Relaxed structures: In3GaAl2As6

In In3GaAl2As6, a fraction x of the As atoms was replaced by P. Every composition used one cell of 12 atoms with 6 of these sites, and the atoms and the lattice relaxed.

In3GaAl2As5P (Cm), relaxed in PBEsol (VASP):
{"group": "Cm", "cell": {"a": 13.702, "b": 4.132, "c": 11.686, "beta": 115.33}, "sites": [["Al", "2a", 0.338, 0.5, 0.7933], ["Al", "2a", 0.4989, 0, 0.6243], ["As", "2a", 0.1687, 0.5, 0.8197], ["As", "2a", 0.1714, 0.5, 0.3303], ["As", "2a", 0.3315, 0, 0.177], ["As", "2a", 0.3442, 0, 0.6798], ["As", "2a", 0.4932, 0.5, 0.5035], ["Ga", "2a", 0.3351, 0.5, 0.2963], ["In", "2a", 0.1626, 0, 0.9544], ["In", "2a", 0.169, 0, 0.4645], ["In", "2a", 0.4959, 0, 0.1178], ["P", "2a", 0.4913, 0.5, 0.9892]]}

In3GaAl2As2P4 (Cm), relaxed in PBEsol (VASP):
{"group": "Cm", "cell": {"a": 13.439, "b": 4.059, "c": 11.478, "beta": 115.37}, "sites": [["Al", "2a", 0.1662, 0, 0.208], ["Al", "2a", 0.4978, 0, 0.3779], ["As", "2a", 0.1562, 0.5, 0.3231], ["As", "2a", 0.1685, 0.5, 0.8206], ["Ga", "2a", 0.1656, 0, 0.6968], ["In", "2a", 0.3354, 0.5, 0.5398], ["In", "2a", 0.3368, 0.5, 0.0512], ["In", "2a", 0.4989, 0, 0.8763], ["P", "2a", 0.0064, 0, 0.4958], ["P", "2a", 0.0082, 0, 0.0109], ["P", "2a", 0.3277, 0, 0.6663], ["P", "2a", 0.3325, 0, 0.1832]]}

In3GaAl2As2P4 (Cm), relaxed in r2SCAN (VASP):
{"group": "Cm", "cell": {"a": 13.468, "b": 4.065, "c": 11.516, "beta": 115.39}, "sites": [["Al", "2a", 0.002, 0.5, 0.6225], ["Al", "2a", 0.3339, 0.5, 0.7916], ["As", "2a", 0.3316, 0, 0.1797], ["As", "2a", 0.344, 0, 0.6772], ["Ga", "2a", 0.3345, 0.5, 0.3035], ["In", "2a", 0.0008, 0.5, 0.1234], ["In", "2a", 0.1635, 0, 0.9488], ["In", "2a", 0.1648, 0, 0.4604], ["P", "2a", 0.1678, 0.5, 0.8162], ["P", "2a", 0.1722, 0.5, 0.3335], ["P", "2a", 0.4913, 0.5, 0.9883], ["P", "2a", 0.4935, 0.5, 0.5049]]}

In3GaAl2AsP5 (Cm), relaxed in PBEsol (VASP):
{"group": "Cm", "cell": {"a": 13.374, "b": 4.029, "c": 11.408, "beta": 115.37}, "sites": [["Al", "2a", 0.0027, 0.5, 0.6213], ["Al", "2a", 0.3342, 0.5, 0.7931], ["As", "2a", 0.3445, 0, 0.6772], ["Ga", "2a", 0.3337, 0.5, 0.2965], ["In", "2a", 0.166, 0, 0.4594], ["In", "2a", 0.1661, 0, 0.9548], ["In", "2a", 0.4964, 0, 0.1253], ["P", "2a", 0.1679, 0.5, 0.8192], ["P", "2a", 0.1726, 0.5, 0.3311], ["P", "2a", 0.3311, 0, 0.1797], ["P", "2a", 0.4918, 0.5, 0.9914], ["P", "2a", 0.493, 0.5, 0.5008]]}

In3GaAl2AsP5 (Cm), relaxed in r2SCAN (VASP):
{"group": "Cm", "cell": {"a": 13.402, "b": 4.035, "c": 11.441, "beta": 115.38}, "sites": [["Al", "2a", 0.0025, 0.5, 0.6218], ["Al", "2a", 0.3343, 0.5, 0.7927], ["As", "2a", 0.3447, 0, 0.6776], ["Ga", "2a", 0.3338, 0.5, 0.297], ["In", "2a", 0.1661, 0, 0.4598], ["In", "2a", 0.1661, 0, 0.9546], ["In", "2a", 0.4964, 0, 0.125], ["P", "2a", 0.1682, 0.5, 0.8184], ["P", "2a", 0.1725, 0.5, 0.3311], ["P", "2a", 0.3313, 0, 0.18], ["P", "2a", 0.4912, 0.5, 0.9905], ["P", "2a", 0.4929, 0.5, 0.5016]]}

In3GaAl2P6 (Cm), relaxed in HSE06 (VASP):
{"group": "Cm", "cell": {"a": 13.317, "b": 4.009, "c": 11.366, "beta": 115.26}, "sites": [["Al", "2a", 0.0018, 0.5, 0.3764], ["Al", "2a", 0.1654, 0, 0.2129], ["Ga", "2a", 0.1658, 0, 0.7022], ["In", "2a", 0.0029, 0.5, 0.8757], ["In", "2a", 0.3316, 0.5, 0.5348], ["In", "2a", 0.3325, 0.5, 0.0466], ["P", "2a", 0.0075, 0, 0.4961], ["P", "2a", 0.0088, 0, 0.0121], ["P", "2a", 0.156, 0.5, 0.3224], ["P", "2a", 0.1685, 0.5, 0.8204], ["P", "2a", 0.3275, 0, 0.6666], ["P", "2a", 0.3316, 0, 0.1838]]}

In3GaAl2P6 (Cm), relaxed in PBEsol (VASP):
{"group": "Cm", "cell": {"a": 13.286, "b": 4.002, "c": 11.334, "beta": 115.25}, "sites": [["Al", "2a", 0.3344, 0.5, 0.787], ["Al", "2a", 0.4981, 0, 0.6231], ["Ga", "2a", 0.3343, 0.5, 0.2975], ["In", "2a", 0.1676, 0, 0.9539], ["In", "2a", 0.1684, 0, 0.4651], ["In", "2a", 0.4971, 0, 0.1247], ["P", "2a", 0.1682, 0.5, 0.8164], ["P", "2a", 0.1729, 0.5, 0.3334], ["P", "2a", 0.3315, 0, 0.1799], ["P", "2a", 0.3439, 0, 0.6775], ["P", "2a", 0.4913, 0.5, 0.9883], ["P", "2a", 0.4924, 0.5, 0.5031]]}

In3GaAl2P6 (Cm), relaxed in r2SCAN (VASP):
{"group": "Cm", "cell": {"a": 13.321, "b": 4.011, "c": 11.374, "beta": 115.26}, "sites": [["Al", "2a", 0.3345, 0.5, 0.7869], ["Al", "2a", 0.4981, 0, 0.6235], ["Ga", "2a", 0.3344, 0.5, 0.2981], ["In", "2a", 0.1676, 0, 0.9537], ["In", "2a", 0.1683, 0, 0.4651], ["In", "2a", 0.4971, 0, 0.1244], ["P", "2a", 0.1684, 0.5, 0.8158], ["P", "2a", 0.1728, 0.5, 0.3333], ["P", "2a", 0.3316, 0, 0.1802], ["P", "2a", 0.3441, 0, 0.6777], ["P", "2a", 0.4908, 0.5, 0.9876], ["P", "2a", 0.4923, 0.5, 0.5039]]}
